Computed properties of Pt3Ni4Al7 (P4/mmm)

The starting structure is that of NiAl (Pm-3m), with 3/7 of the Ni replaced by Pt in one ordered arrangement.

Method
r2SCAN: meta-GGA DFT (our DFT code), gave the structure
PBEsol: plane-wave DFT (our DFT code), relaxed for itself
MACE-MPA-0: machine-learned potential, relaxed for itself
HSE06: hybrid DFT (our DFT code), relaxed for itself

Computing times, on virtual CPUs of a shared AMD EPYC server
Method | k-points | One run
r2SCAN (our DFT code) | 10×10×2 | 66 s on 1 CPU
r2SCAN (VASP) | 10×10×2 | not given
PBEsol (our DFT code) | 10×10×2 | 34 s on 1 CPU
r2SCAN+rVV10 (our DFT code) | 10×10×2 | 48 s on 1 CPU
HSE06 (our DFT code) | 10×10×2 | 48 s on 8 CPUs
MACE-MPA-0 | n/a | under 1 s on 1 CPU
PBEsol+DMFT (w2dynamics) | 12×12×2 | not given
One run is the wall time to compute the 14-atom cell from scratch, at fixed geometry with those k-points, plus any analysis of its bands, orbitals and charges, which differs between methods. DMFT's k-points and times are for primitive cells, which can have fewer atoms, and one run covers its bands and all the iterations of its loop.

The properties listed below are for a state with no moment on Ni. HSE06 tends to make a metal's bands too wide and its moments too large, so a GGA is often nearer to measurement. The density of states is a broadened average over interpolated bands, and can be 20% or more from the value at the Fermi level itself. The k-mesh alone can make changes of about 3% in the density of states, so its trend here is hardly resolved.

Structure
data_Pt3Ni4Al7
_symmetry_space_group_name_H-M 'P4/mmm'
_symmetry_Int_Tables_number 123
_cell_length_a 2.94
_cell_length_b 2.94
_cell_length_c 20.874
_cell_angle_alpha 90
_cell_angle_beta 90
_cell_angle_gamma 90
loop_
_atom_site_label
_atom_site_fract_x
_atom_site_fract_y
_atom_site_fract_z
Al1 0.5 0.5 0.3667
Al2 0.5 0.5 0.2106
Al3 0.5 0.5 0.0784
Al4 0.5 0.5 0.5
Ni1 0 0 0.4325
Ni2 0 0 0.1444
Pt1 0 0 0.2891
Pt2 0 0 0

Properties
Property | r2SCAN | PBEsol | MACE-MPA-0 | HSE06
Formation energy (eV/atom) | −0.807 | −0.784 | −0.779 | −0.883
Bulk modulus (GPa) | n/a | 184 | 186 | 181
Density of states within 0.4 eV of E_F (states/eV per atom) | 0.40 | 0.41 | n/a | 0.31

Stability
At 0 K, PBEsol finds no imaginary vibration at the zone centre.